Relaxed structures: Cd4HgTe5

One point defect at a time was put into Cd4HgTe5: Hg-on-Cd antisite (site 1 of 2); Cd vacancy (site 2 of 2). The perfect cell has 30 atoms. Its lattice was held, and the atoms relaxed.

A neutral Hg-on-Cd antisite (site 1 of 2) in Cd4HgTe5 (I-4m2), 30-atom cell, relaxed in r2SCAN:
30
Lattice="4.6432 4.6432 0 4.6432 -9.2864 0 -2.3216 -2.3216 -16.3747" pbc="T T T"
Te 4.643 -6.965 -14.729
Te 0 -2.321 -14.729
Te 4.643 -2.322 -14.729
Cd 2.32 -6.967 -13.098
Cd 2.322 -2.322 -13.098
Cd 2.323 2.324 -13.098
Te 2.322 -9.286 -11.46
Te 2.328 -4.644 -11.465
Te 2.316 0.001 -11.465
Cd 4.643 -4.644 -9.824
Cd 0 0 -9.824
Hg 4.643 0 -9.823
Te 4.643 -6.965 -8.187
Te -0.001 -2.315 -8.182
Te 4.644 -2.328 -8.182
Cd 2.324 -6.963 -6.55
Cd 2.322 -2.322 -6.55
Cd 2.32 2.32 -6.55
Te 2.322 -4.643 -4.914
Te 6.965 -4.643 -4.914
Te 2.321 0 -4.914
Cd 4.643 -4.643 -3.277
Cd 0 0 -3.277
Cd 4.643 0 -3.277
Te 4.643 -6.965 -1.647
Te 4.643 -2.322 -1.647
Te 4.643 2.322 -1.647
Hg 2.322 -2.322 0
Hg 6.965 -2.322 -0.001
Hg 2.322 2.322 -0.001

A neutral Hg-on-Cd antisite (site 1 of 2) in Cd4HgTe5 (I-4m2), 30-atom cell, relaxed in PBEsol:
30
Lattice="4.5972 4.5972 0 4.5972 -9.1944 0 -2.2986 -2.2986 -16.1959" pbc="T T T"
Te 4.597 -6.896 -14.568
Te 0 -2.298 -14.568
Te 4.597 -2.299 -14.568
Cd 2.298 -6.897 -12.954
Cd 2.299 -2.299 -12.954
Cd 2.299 2.3 -12.954
Te 2.299 -9.194 -11.335
Te 2.305 -4.598 -11.339
Te 2.293 0 -11.339
Cd 4.596 -9.193 -9.716
Cd 4.598 -4.598 -9.716
Hg 4.597 0 -9.715
Te 4.597 -6.896 -8.097
Te 0 -2.292 -8.093
Te 4.597 -2.305 -8.093
Cd 2.3 -6.896 -6.479
Cd 2.299 -2.299 -6.478
Cd 2.297 2.298 -6.479
Te 2.299 -4.598 -4.861
Te 6.896 -4.597 -4.861
Te 2.298 0.001 -4.861
Cd 4.597 -4.597 -3.243
Cd 0 0 -3.243
Cd 4.597 0 -3.244
Te 4.597 -6.896 -1.63
Te 4.597 -2.298 -1.629
Te 4.597 2.298 -1.629
Hg 2.299 -2.299 0
Hg 6.896 -2.299 -0.001
Hg 2.299 2.299 -0.001

A neutral Cd vacancy (site 2 of 2) in Cd4HgTe5 (I-4m2), 30-atom cell, relaxed in r2SCAN:
29
Lattice="4.6432 4.6432 0 4.6432 -9.2864 0 -2.3216 -2.3216 -16.3747" pbc="T T T"
Hg 4.618 -4.786 -16.256
Hg 0.025 -4.5 -16.256
Hg 0 0 -16.166
Te 4.643 -2.322 -14.749
Te 4.822 -6.978 -14.547
Te -0.179 -2.308 -14.547
Cd 2.358 -7.029 -13.095
Cd 2.285 -2.257 -13.095
Te 2.328 -9.452 -11.63
Te 2.316 0.166 -11.63
Te 2.322 -4.643 -11.49
Cd 0 0 -10.003
Cd 4.734 -4.64 -9.932
Cd 4.552 -0.003 -9.932
Te 4.642 -6.977 -8.253
Te 0.002 -2.309 -8.253
Te 4.643 -2.322 -8.242
Cd 2.329 -6.965 -6.596
Cd 2.315 -2.321 -6.596
Cd 2.322 2.322 -6.601
Te 2.322 -4.643 -4.919
Te 6.967 -4.642 -4.914
Te 2.32 -0.001 -4.914
Cd 4.64 -4.66 -3.251
Cd 4.646 0.017 -3.251
Cd 0 0 -3.226
Te 4.655 -6.96 -1.572
Te 4.643 -2.322 -1.601
Te 4.631 2.317 -1.572

A neutral Cd vacancy (site 2 of 2) in Cd4HgTe5 (I-4m2), 30-atom cell, relaxed in PBEsol:
29
Lattice="4.5972 4.5972 0 4.5972 -9.1944 0 -2.2986 -2.2986 -16.1959" pbc="T T T"
Hg 4.584 -4.742 -16.055
Hg 0.013 -4.452 -16.055
Hg 0 0 -15.969
Te 4.597 -2.299 -14.566
Te 4.831 -6.912 -14.339
Te -0.234 -2.283 -14.339
Cd 2.354 -6.972 -12.948
Cd 2.243 -2.222 -12.948
Te 2.308 -9.421 -11.557
Te 2.289 0.226 -11.557
Te 2.299 -4.597 -11.372
Cd 0 0 -9.925
Cd 4.703 -4.599 -9.845
Cd 4.492 0.002 -9.845
Te 4.595 -6.915 -8.183
Te 0.002 -2.279 -8.183
Te 4.597 -2.299 -8.178
Cd 2.304 -6.893 -6.534
Cd 2.294 -2.301 -6.534
Cd 2.299 2.299 -6.536
Te 2.299 -4.597 -4.865
Te 6.896 -4.594 -4.862
Te 2.299 -0.003 -4.862
Cd 4.594 -4.607 -3.205
Cd 0 0 -3.187
Cd 4.6 0.01 -3.205
Te 4.597 -2.299 -1.553
Te 4.615 -6.89 -1.537
Te 4.579 2.293 -1.537
